Relaxed structures: CdSnSe2

Hydrostatic pressure was applied to CdSnSe2. The atoms and the lattice relaxed at each pressure.

CdSnSe2 (P-6m2), unstable to distortion according to a learned potential, relaxed in LDA (CP2K):
{"group": "P-6m2", "cell": {"a": 4.135, "c": 17.092}, "sites": [["Cd", "2g", 0, 0, 0.3512], ["Se", "2g", 0, 0, 0.1879], ["Se", "2i", "2/3", "1/3", 0.4007], ["Sn", "2i", "2/3", "1/3", 0.1058]]}

CdSnSe2 (P-6m2), at 1.5 GPa, relaxed in r2SCAN+rVV10 (our DFT code):
{"group": "P-6m2", "cell": {"a": 4.123, "c": 17.216}, "sites": [["Cd", "2g", 0, 0, 0.3524], ["Se", "2g", 0, 0, 0.1891], ["Se", "2i", "2/3", "1/3", 0.4007], ["Sn", "2i", "2/3", "1/3", 0.1065]]}

CdSnSe2 (P-6m2), at 1.5 GPa, relaxed in rVV10 (our DFT code):
{"group": "P-6m2", "cell": {"a": 4.215, "c": 16.939}, "sites": [["Cd", "2g", 0, 0, 0.3541], ["Se", "2g", 0, 0, 0.188], ["Se", "2i", "2/3", "1/3", 0.4052], ["Sn", "2i", "2/3", "1/3", 0.1034]]}

CdSnSe2 (P-6m2), at 1.5 GPa, relaxed in LDA (CP2K):
{"group": "P-6m2", "cell": {"a": 4.073, "c": 16.604}, "sites": [["Cd", "2g", 0, 0, 0.3517], ["Se", "2g", 0, 0, 0.1888], ["Se", "2i", "2/3", "1/3", 0.4069], ["Sn", "2i", "2/3", "1/3", 0.1026]]}

CdSnSe2 (P-6m2), at 3 GPa, relaxed in r2SCAN+rVV10 (our DFT code):
{"group": "P-6m2", "cell": {"a": 4.021, "c": 17.117}, "sites": [["Cd", "2g", 0, 0, 0.349], ["Se", "2g", 0, 0, 0.1896], ["Se", "2i", "2/3", "1/3", 0.4059], ["Sn", "2i", "2/3", "1/3", 0.1032]]}

CdSnSe2 (P-6m2), at 3 GPa, relaxed in rVV10 (our DFT code):
{"group": "P-6m2", "cell": {"a": 4.129, "c": 16.798}, "sites": [["Cd", "2g", 0, 0, 0.3519], ["Se", "2g", 0, 0, 0.189], ["Se", "2i", "2/3", "1/3", 0.4094], ["Sn", "2i", "2/3", "1/3", 0.1009]]}

CdSnSe2 (P-6m2), at 3 GPa, relaxed in LDA (CP2K):
{"group": "P-6m2", "cell": {"a": 3.982, "c": 16.546}, "sites": [["Cd", "2g", 0, 0, 0.349], ["Se", "2g", 0, 0, 0.1892], ["Se", "2i", "2/3", "1/3", 0.4109], ["Sn", "2i", "2/3", "1/3", 0.0996]]}

CdSnSe2 (P-6m2), at 6 GPa, relaxed in r2SCAN+rVV10 (our DFT code):
{"group": "P-6m2", "cell": {"a": 3.84, "c": 16.965}, "sites": [["Cd", "2g", 0, 0, 0.3438], ["Se", "2g", 0, 0, 0.1904], ["Se", "2i", "2/3", "1/3", 0.415], ["Sn", "2i", "2/3", "1/3", 0.0969]]}

CdSnSe2 (P-6m2), at 6 GPa, relaxed in rVV10 (our DFT code):
{"group": "P-6m2", "cell": {"a": 3.915, "c": 16.999}, "sites": [["Cd", "2g", 0, 0, 0.3445], ["Se", "2g", 0, 0, 0.1898], ["Se", "2i", "2/3", "1/3", 0.4163], ["Sn", "2i", "2/3", "1/3", 0.0953]]}

CdSnSe2 (P-6m2), at 6 GPa, relaxed in LDA (CP2K):
{"group": "P-6m2", "cell": {"a": 3.793, "c": 16.687}, "sites": [["Cd", "2g", 0, 0, 0.3425], ["Se", "2g", 0, 0, 0.1891], ["Se", "2i", "2/3", "1/3", 0.417], ["Sn", "2i", "2/3", "1/3", 0.0941]]}
